Crystal record: CsRbInGaO4 (I-4)

This crystal was derived from CsRbGa2O4 (I-4) by replacing 50% of the Ga by In in an ordered pattern.

How was it computed?
Our DFT code relaxed the cell in r2SCAN, with our DFT code's soft PAW datasets, plane waves to 500 eV, Gaussian smearing of 0.02 eV. That geometry also served for the hybrid HSE06 (our DFT code). A copy was also relaxed with PBEsol (our DFT code).

Computing times, on virtual CPUs of a shared AMD EPYC server
Method | k-points | One run
r2SCAN (our DFT code) | 6×6×6 | 62 s on 1 CPU
PBEsol (our DFT code) | 6×6×6 | 29 s on 1 CPU
r2SCAN+D4 (our DFT code) | 6×6×6 | 33 s on 1 CPU
MGGAC (VASP) | 6×6×6 | not given
r2SCANh (VASP) | 3×3×3 | not given
HSE06 (our DFT code) | 3×3×3 | 57 s on 1 CPU
HSE06+BSE (VASP) | 6×6×6 | not given
One run is the wall time to compute the 8-atom cell from scratch, at fixed geometry with those k-points, plus any analysis of its bands, orbitals and charges, which differs between methods. The time of a method with +BSE in its name includes its semilocal bands and screening, but not the run whose gap it borrows.

Where are the atoms?
The crystal is tetragonal (I-4). Its primitive cell in extended XYZ format, in Å:
8
Lattice="-3.0272 3.0272 4.0786 3.0272 -3.0272 4.0786 3.0272 3.0272 -4.0786" pbc="T T T"
O -0.694 1.597 2.993
O 1.43 2.333 1.085
O 3.721 1.43 -1.085
O 1.597 0.694 5.164
In 0 0 4.079
Ga 0 3.027 2.039
Rb 3.027 0 2.039
Cs 0 0 0

Cs has 4 O at 2.94 Å; Rb has 4 O at 2.98 Å; In has 4 O at 2.05 Å.

What does the calculation predict?
Band gap (eV): r2SCAN gives 2.93, HSE06 gives 3.91, PBEsol gives 2.31
Formation energy (eV/atom): r2SCAN gives −1.830, PBEsol gives −1.678
Volume per atom (Å³): r2SCAN gives 18.69, PBEsol gives 18.37
Mean static permittivity: r2SCAN gives 11.3, PBEsol gives 11.9
Bulk modulus (GPa): PBEsol gives 56
Harmonic-mean electron mass (m_e): r2SCAN gives 0.366, PBEsol gives 0.347

In r2SCAN the gap is indirect; the valence edge is mainly O p. Excitons were added by the Bethe-Salpeter equation (HSE06+BSE, in VASP), on r2SCAN bands moved rigidly to the gap of HSE06. In tests, such excitons' binding energies lay 10 to 90% above those of published calculations. The ions are held still. In a polar crystal their screening weakens the real binding, at times severalfold if it is well under 1 eV. The equation's k-mesh and limited bands can put its refractive index 5% off, or 10% near the absorption edge. HSE06's gap is often 1 to 3 eV too narrow in a wide-gap crystal, and about 1 eV in a thin film, which puts the excitons too low by as much, and an index up to 15% too high. In HSE06+BSE, the lowest direct exciton's binding energy is 0.58 eV, the lowest bright exciton's energy is 3.39 eV and the mean refractive index at 589 nm is 1.96. The binding energy counts from the smallest direct gap, and that exciton is bright.

What is known of its stability?
At 0 K, r2SCAN finds no imaginary vibration at the zone centre, though the machine-learned potential MACE-MPA-0 finds it unstable, with imaginary vibration in a supercell of 64 atoms (down to 38i cm⁻¹). Its r2SCAN energy of mixing from CsRbGa2O4 and CsRbIn2O4 in the I-4 structure is +6 meV/atom.